Crystal record: Co2PtNi (Pmmm)

This crystal was derived from Co2PdNi (Pmmm; itself made from FePd by substitution) by replacing Pd by Pt.

How was it computed?
Structure relaxed by PBE in the program VASP. Also run on that structure: r2SCAN+rVV10 (VASP). Relaxed separately: the machine-learned potential PET-OMat-S.

Computing times, on virtual CPUs of a shared server
Method | k-points | One run
PBE (VASP) | 14×10×7 | 2.3 min on 1 CPU
r2SCAN+rVV10 (VASP) | 14×10×7 | 15 min on 4 CPUs
PET-OMat-S | n/a | under 1 s on 1 CPU
One run is the wall time to compute the 4-atom cell from scratch, at fixed geometry with those k-points, plus any analysis of its bands, orbitals and charges, which differs between methods.

The plasma energy is the unscreened one, from the bands' slopes on the Fermi surface, which was sampled on a fine grid of its own, and not on the k-mesh. It is not the plasmon's energy, which is shifted by transitions between bands. Among metals that have been measured, Drude fits to optical data mostly come within 10% of such values for simple and noble metals. They are up to about 40% lower for transition metals and their compounds, and lower still for strongly correlated ones. The mean over directions is a root mean square. Spin-orbit coupling can matter with Pt: in tests on metals with 5d elements, it lowered the plasma energy by 5% typically and 17% at most. Bulk Co2PtNi was computed with parallel spins. At its relaxed geometry under PBE, the lower of two antiparallel starts ends about 45 meV per magnetic atom higher, and no other order was tried.

Where are the atoms?
The crystal is orthorhombic, Pmmm (No. 47), with a = 2.613 Å, b = 3.643 Å, c = 5.153 Å. Its sites are Co 2q (0, 0, 0.269); Ni 1h (1/2, 1/2, 1/2); Pt 1f (1/2, 1/2, 0).

What does the calculation predict?
Property | PBE | PET-OMat-S | r2SCAN+rVV10
Formation energy (eV/atom) | −0.041 | −0.046 | n/a
Spin moment per atom (μB) | 1.16 | n/a | 1.26
Volume per atom (Å³) | 12.26 | 12.21 | n/a
Drude plasma energy (mean over directions), in eV | 5.96 | n/a | n/a

It has no band gap in PBE, and the states at the Fermi level are mainly Co d and Ni d.

What is known of its stability?
At 0 K, PBE finds no imaginary vibration at the zone centre.